Relaxed structures: TaNbCo3Cu

In TaNbCo3Cu, one Ta atom in 6 was replaced by Mo or W. All runs used one cell of 36 atoms, in which the atoms and the lattice relaxed.

TaNbCo3Cu (Amm2), relaxed in r2SCAN:
{"group": "Amm2", "cell": {"a": 7.788, "b": 4.725, "c": 8.24}, "sites": [["Co", "2a", 0, 0, 0.1668], ["Co", "2b", 0.5, 0, 0.8346], ["Co", "4c", 0.2465, 0, 0.9959], ["Co", "4d", 0, 0.2493, 0.9182], ["Cu", "4e", 0.5, 0.2465, 0.5859], ["Nb", "4c", 0.3044, 0, 0.3332], ["Ta", "4c", 0.1815, 0, 0.6661]]}

TaNbCo3Cu (Amm2), relaxed in PBEsol:
{"group": "Amm2", "cell": {"a": 7.747, "b": 4.709, "c": 8.204}, "sites": [["Co", "2a", 0, 0, 0.1677], ["Co", "2b", 0.5, 0, 0.8335], ["Co", "4c", 0.2463, 0, 0.9964], ["Co", "4d", 0, 0.2496, 0.4182], ["Cu", "4e", 0.5, 0.2465, 0.5851], ["Nb", "4c", 0.3043, 0, 0.3329], ["Ta", "4c", 0.1827, 0, 0.6668]]}

TaNbCo3Cu (Amm2), relaxed in HSE06:
{"group": "Amm2", "cell": {"a": 7.827, "b": 4.688, "c": 8.276}, "sites": [["Co", "2a", 0, 0, 0.1631], ["Co", "2b", 0.5, 0, 0.8355], ["Co", "4c", 0.2489, 0, 0.9929], ["Co", "4d", 0, 0.247, 0.917], ["Cu", "4e", 0.5, 0.2471, 0.5875], ["Nb", "4c", 0.2996, 0, 0.3365], ["Ta", "4c", 0.1766, 0, 0.6669]]}

Mo substituting for Ta in TaNbCo3Cu (Amm2), 1 in 6, relaxed in r2SCAN:
36
Lattice="-7.7784 0 0.0002 -0.0001 7.0883 4.1135 0.0001 7.0883 -4.1135" pbc="T T T"
Co -5.865 7.088 -4.001
Co -3.774 7.088 -2.762
Nb -2.402 4.699 -2.702
Nb -5.459 4.864 -2.734
Nb -5.459 9.312 -2.734
Nb -2.402 9.477 -2.702
Co -7.728 4.719 -1.372
Ta -1.322 7.088 -1.391
Co -7.728 9.457 -1.372
Ta -1.391 2.338 -1.346
Mo -6.344 7.088 -1.299
Ta -1.391 11.839 -1.346
Cu -3.924 3.522 -0.694
Cu -3.897 5.925 -0.706
Cu -3.897 8.252 -0.706
Cu -3.924 10.654 -0.694
Co -1.923 4.715 -0.047
Co -1.923 9.461 -0.047
Co -5.863 4.728 0.106
Co -5.863 9.448 0.106
Co -0.036 1.185 0.655
Co -0.032 3.555 0.679
Co -0.054 5.905 0.675
Co -0.054 8.272 0.675
Co -0.032 10.622 0.679
Co -0.036 12.991 0.655
Nb -5.454 7.088 1.319
Co -3.844 4.726 1.366
Nb -2.397 7.088 1.374
Co -3.844 9.45 1.366
Ta -6.335 4.671 2.706
Co -7.667 7.088 2.737
Ta -6.335 9.505 2.706
Cu -3.915 5.895 3.401
Cu -3.915 8.281 3.401
Co -1.918 7.088 4.05

Mo substituting for Ta in TaNbCo3Cu (Amm2), 1 in 6, relaxed in PBEsol:
36
Lattice="-7.7379 0 0.0039 -0.002 7.0598 4.096 0.002 7.0598 -4.096" pbc="T T T"
Co -5.831 7.06 -3.994
Nb -2.382 4.696 -2.7
Nb -5.422 4.811 -2.708
Co -3.78 7.06 -2.737
Nb -5.422 9.308 -2.708
Nb -2.382 9.424 -2.7
Ta -1.395 2.341 -1.354
Co -7.708 4.703 -1.371
Ta -1.327 7.06 -1.373
Co -7.708 9.416 -1.371
Ta -1.395 11.779 -1.354
Mo -6.304 7.06 -1.327
Cu -3.892 3.507 -0.685
Cu -3.872 5.901 -0.696
Cu -3.872 8.219 -0.696
Cu -3.892 10.612 -0.685
Co -1.912 4.7 -0.023
Co -1.912 9.42 -0.023
Co -5.833 4.71 0.078
Co -5.833 9.41 0.078
Co -0.03 1.184 0.659
Co -0.02 3.533 0.672
Co -0.035 5.885 0.673
Co -0.035 8.235 0.673
Co -0.02 10.587 0.672
Co -0.03 12.936 0.659
Nb -5.42 7.06 1.304
Co -3.84 4.705 1.37
Nb -2.378 7.06 1.377
Co -3.84 9.414 1.37
Ta -6.3 4.678 2.706
Co -7.66 7.06 2.726
Ta -6.3 9.442 2.706
Cu -3.895 5.872 3.394
Cu -3.895 8.248 3.394
Co -1.909 7.06 4.054

Mo substituting for Ta in TaNbCo3Cu (Amm2), 1 in 6, relaxed in HSE06 (doubtful: the cells may differ in a second way, such as a distortion that only some of them made, so their differences needn't come from the stated change):
36
Lattice="-7.8023 0 0.0004 -0.0002 7.0825 4.1331 0.0002 7.0825 -4.1331" pbc="T T T"
Co -1.967 7.083 -4.017
Nb -5.503 5.064 -2.79
Co -3.888 7.083 -2.8
Nb -5.503 9.101 -2.79
Ta -1.32 7.083 -1.554
Co -0.052 4.7 -1.381
Co -0.052 9.465 -1.381
Ta -1.322 2.205 -1.224
Ta -1.322 11.96 -1.224
Mo -6.508 7.083 -1.049
Cu -3.936 3.512 -0.696
Cu -3.879 5.918 -0.743
Cu -3.879 8.247 -0.743
Cu -3.936 10.653 -0.696
Co -5.852 4.747 0.037
Co -5.852 9.418 0.037
Co -1.935 4.695 0.062
Co -1.935 9.471 0.062
Co -7.732 1.171 0.633
Co -7.732 12.994 0.633
Co -7.795 3.56 0.664
Co -0.039 5.884 0.671
Co -0.039 8.281 0.671
Co -7.795 10.605 0.664
Nb -2.335 7.083 1.24
Co -3.962 4.775 1.349
Co -3.962 9.39 1.349
Nb -2.359 2.57 1.471
Nb -5.446 7.083 1.511
Nb -2.359 11.595 1.471
Ta -6.357 4.523 2.624
Ta -6.357 9.642 2.624
Co -0.044 7.083 2.748
Cu -3.849 5.888 3.416
Cu -3.849 8.277 3.416
Co -5.89 7.083 4.01

W substituting for Ta in TaNbCo3Cu (Amm2), 1 in 6, relaxed in r2SCAN:
36
Lattice="-7.7806 0 -0.0002 0.0001 7.0872 4.1122 -0.0001 7.0872 -4.1122" pbc="T T T"
Co -5.867 7.087 -3.98
Co -3.78 7.087 -2.759
Nb -2.398 4.688 -2.699
Nb -5.453 4.848 -2.748
Nb -5.453 9.327 -2.748
Nb -2.398 9.486 -2.699
Co -7.716 4.727 -1.371
Ta -1.355 7.087 -1.404
Co -7.716 9.447 -1.371
Ta -1.392 2.33 -1.342
W -6.37 7.087 -1.292
Ta -1.392 11.844 -1.342
Cu -3.928 3.523 -0.696
Cu -3.909 5.924 -0.708
Cu -3.909 8.25 -0.708
Cu -3.928 10.651 -0.696
Co -1.923 4.714 -0.056
Co -1.923 9.46 -0.056
Co -5.863 4.74 0.11
Co -5.863 9.434 0.11
Co -0.032 1.182 0.662
Co -0.034 3.556 0.679
Co -0.054 5.908 0.667
Co -0.054 8.267 0.667
Co -0.034 10.619 0.679
Co -0.032 12.993 0.662
Nb -5.447 7.087 1.339
Co -3.834 4.728 1.364
Nb -2.395 7.087 1.37
Co -3.834 9.446 1.364
Ta -6.342 4.666 2.703
Co -7.663 7.087 2.739
Ta -6.342 9.508 2.703
Cu -3.915 5.894 3.402
Cu -3.915 8.28 3.402
Co -1.918 7.087 4.048

W substituting for Ta in TaNbCo3Cu (Amm2), 1 in 6, relaxed in PBEsol:
36
Lattice="-7.7385 0 0.0015 -0.0008 7.0591 4.0956 0.0008 7.0591 -4.0956" pbc="T T T"
Co -5.833 7.059 -3.977
Nb -2.379 4.694 -2.701
Nb -5.415 4.788 -2.721
Co -3.787 7.059 -2.736
Nb -5.415 9.331 -2.721
Nb -2.379 9.424 -2.701
Ta -1.398 2.341 -1.356
Co -7.691 4.71 -1.372
Ta -1.355 7.059 -1.377
Co -7.691 9.408 -1.372
Ta -1.398 11.778 -1.356
W -6.32 7.059 -1.329
Cu -3.895 3.508 -0.688
Cu -3.881 5.9 -0.699
Cu -3.881 8.218 -0.699
Cu -3.895 10.61 -0.688
Co -1.911 4.698 -0.036
Co -1.911 9.42 -0.036
Co -5.832 4.719 0.083
Co -5.832 9.399 0.083
Co -0.03 1.18 0.667
Co -0.023 3.534 0.673
Co -0.037 5.888 0.666
Co -0.037 8.23 0.666
Co -0.023 10.585 0.673
Co -0.03 12.938 0.667
Nb -5.413 7.059 1.316
Co -3.828 4.708 1.367
Nb -2.377 7.059 1.379
Co -3.828 9.41 1.367
Ta -6.306 4.68 2.709
Co -7.652 7.059 2.726
Ta -6.306 9.438 2.709
Cu -3.895 5.871 3.395
Cu -3.895 8.247 3.395
Co -1.908 7.059 4.048

W substituting for Ta in TaNbCo3Cu (Amm2), 1 in 6, relaxed in HSE06 (doubtful: the cells may differ in a second way, such as a distortion that only some of them made, so their differences needn't come from the stated change):
36
Lattice="-7.8064 0 0.0043 -0.0023 7.0839 4.1324 0.0023 7.0839 -4.1324" pbc="T T T"
Co -1.963 7.084 -4.036
Nb -5.497 5.051 -2.797
Co -3.878 7.084 -2.798
Nb -5.497 9.117 -2.797
Ta -1.367 7.084 -1.577
Co -0.063 4.713 -1.375
Co -0.063 9.454 -1.375
Ta -1.312 2.206 -1.211
Ta -1.312 11.962 -1.211
W -6.538 7.084 -1.041
Cu -3.941 3.512 -0.695
Cu -3.878 5.92 -0.742
Cu -3.878 8.248 -0.742
Cu -3.941 10.656 -0.695
Co -5.854 4.77 0.02
Co -5.854 9.398 0.02
Co -1.939 4.689 0.077
Co -1.939 9.479 0.077
Co -7.731 1.168 0.646
Co -7.731 13 0.646
Co -7.784 3.559 0.665
Co -0.042 5.884 0.675
Co -0.042 8.284 0.675
Co -7.784 10.609 0.665
Nb -2.322 7.084 1.24
Co -3.974 4.777 1.349
Co -3.974 9.391 1.349
Nb -2.357 2.579 1.475
Nb -5.445 7.084 1.517
Nb -2.357 11.589 1.475
Ta -6.366 4.527 2.62
Ta -6.366 9.641 2.62
Co -0.034 7.084 2.757
Cu -3.851 5.889 3.418
Cu -3.851 8.279 3.418
Co -5.89 7.084 4.029
